Monoclinic GaAl5P2Sb4 from first principles

The starting structure is that of AlSb (P6_3mc), with 1/3 of the Sb replaced by P and 1/6 of the Al replaced by Ga in one ordered arrangement.

Structure relaxed by PBEsol in the program VASP. Also run on that structure: the hybrid HSE06@PBE (GPAW). Relaxed separately: the machine-learned potential PET-OMat-S.

Computing times, on virtual CPUs of a shared server
Method | k-points | One run
PBEsol (VASP) | 6×6×3 | not given
mBJ (VASP) | 6×6×3 | not given
HSE06@PBE (GPAW) | 4×4×2 | 10 min on 6 CPUs
PET-OMat-S | n/a | under 1 s on 1 CPU
One run is the wall time to compute the 12-atom cell from scratch, at fixed geometry with those k-points, plus any analysis of its bands, orbitals and charges, which differs between methods.

The formation energy's elemental references include orthorhombic P.

data_GaAl5P2Sb4
_symmetry_space_group_name_H-M 'Cm'
_symmetry_Int_Tables_number 8
_cell_length_a 15.477
_cell_length_b 4.179
_cell_length_c 10.022
_cell_angle_alpha 90
_cell_angle_beta 105.9
_cell_angle_gamma 90
loop_
_atom_site_label
_atom_site_fract_x
_atom_site_fract_y
_atom_site_fract_z
Al1 0.3852 0 0.2769
Al2 0.1107 0 0.2219
Al3 0.0598 0 0.6299
Al4 0.7787 0 0.5831
Al5 0.445 0 0.8636
P1 0.9328 0 0.7334
P2 0.6495 0 0.6823
Ga1 0.7188 0 0.9238
Sb1 0.2636 0 0.4181
Sb2 0.9877 0 0.3568
Sb3 0.5976 0 0.0602
Sb4 0.3205 0 0.0002

Property | Method and value
Band gap (eV) | PBEsol gives 0.43, HSE06@PBE gives 1.06
Formation energy (eV/atom) | PBEsol gives −0.191, PET-OMat-S gives −0.233
Volume per atom (Å³) | PBEsol gives 25.98, PET-OMat-S gives 26.78
Bulk modulus (GPa) | PET-OMat-S gives 56
Harmonic-mean electron mass (m_e) | PBEsol gives 0.257

In PBEsol the gap is direct; the valence edge is mainly Sb p.

At 0 K, PET-OMat-S finds no imaginary vibration in a supercell of 24 atoms.